Relaxed structures: HgS

In HgS, a fraction x of the S atoms was replaced by Se. Every composition used one cell of 8 atoms with 4 of these sites, and the atoms and the lattice relaxed.

HgS (F-43m), relaxed in WC (SIESTA):
{"group": "F-43m", "cell": {"a": 5.925}, "sites": [["Hg", "4a", 0, 0, 0], ["S", "4c", 0.25, 0.25, 0.25]]}

Hg4SeS3 (P-43m), relaxed in WC (SIESTA):
{"group": "P-43m", "cell": {"a": 5.994}, "sites": [["Hg", "4e", 0.2571, 0.2571, 0.7429], ["S", "3c", 0, 0.5, 0.5], ["Se", "1a", 0, 0, 0]]}

Hg2SeS (P-4m2), relaxed in WC (SIESTA):
{"group": "P-4m2", "cell": {"a": 4.28, "c": 6.082}, "sites": [["Hg", "2g", 0, 0.5, 0.2357], ["S", "1a", 0, 0, 0], ["Se", "1c", 0.5, 0.5, 0.5]]}

Hg4Se3S (P-43m), relaxed in WC (SIESTA):
{"group": "P-43m", "cell": {"a": 6.133}, "sites": [["Hg", "4e", 0.2572, 0.2572, 0.2572], ["S", "1b", 0.5, 0.5, 0.5], ["Se", "3d", 0, 0, 0.5]]}
